Computed properties of Pb2Zn2BiSbF2 (P4mm)

This crystal was built from Ba2Zn2AsSbF2 (P4mm) by replacing As by Bi, then replacing Ba by Pb.

Method
Our DFT code relaxed the cell in r2SCAN, with our DFT code's soft PAW datasets, plane waves to 500 eV, Gaussian smearing of 0.1 eV. A copy was also relaxed with PBEsol (our DFT code), r2SCAN+rVV10+SOC (our DFT code) and the machine-learned potential PET-MAD-S 1.6.

Computing times, on virtual CPUs of a shared AMD EPYC server
Method | k-points | One run
r2SCAN (our DFT code) | 9×9×4 | 74 s on 1 CPU
PBEsol (our DFT code) | 9×9×4 | 49 s on 1 CPU
MS0 (VASP) | 9×9×4 | not given
r2SCAN+rVV10+SOC (our DFT code) | 9×9×4 | 83 s on 2 CPUs
HSE12s (VASP) | 5×5×2 | not given
HSE06 (our DFT code) | 9×9×4 | 61 s on 8 CPUs
PET-MAD-S 1.6 | n/a | under 1 s on 1 CPU
One run is the wall time to compute the 8-atom cell from scratch, at fixed geometry with those k-points, plus any analysis of its bands, orbitals and charges, which differs between methods.

The density of states is a broadened average over interpolated bands, and can be 20% or more from the value at the Fermi level itself.

Structure
The crystal is tetragonal, P4mm (No. 99), with a = 4.247 Å, c = 9.886 Å. Its sites are F 2c (0, 1/2, 0.169); Zn 2c (0, 1/2, 0.661); Bi 1b (1/2, 1/2, 0.849); Sb 1a (0, 0, 0.486); Pb 1a (0, 0, 0.025), 1b (1/2, 1/2, 0.316).

Properties
Property | r2SCAN | PBEsol | r2SCAN+rVV10+SOC | PET-MAD-S 1.6
Formation energy (eV/atom) | −0.899 | −0.786 | −0.841 | −0.921
Volume per atom (Å³) | 22.29 | 21.70 | 21.92 | 22.23
Bulk modulus (GPa) | n/a | 53 | n/a | n/a
Density of states at E_F (states/eV per atom) | 0.13 | 0.20 | 0.27 | n/a
Shear modulus (GPa) | n/a | 13 | n/a | n/a
Debye temperature from elasticity (K) | n/a | 146 | n/a | n/a
Highest phonon at Γ (cm⁻¹) | 209 | 206 | n/a | 214

It has no band gap in r2SCAN. It has none in HSE06 either. Local-orbital BLYP in the program SIESTA disagrees on the volume per atom, giving 24.83 Å³.

Stability
At 0 K, r2SCAN finds no imaginary vibration at the zone centre, though the hybrid HSE06 in our DFT code finds it unstable against strain.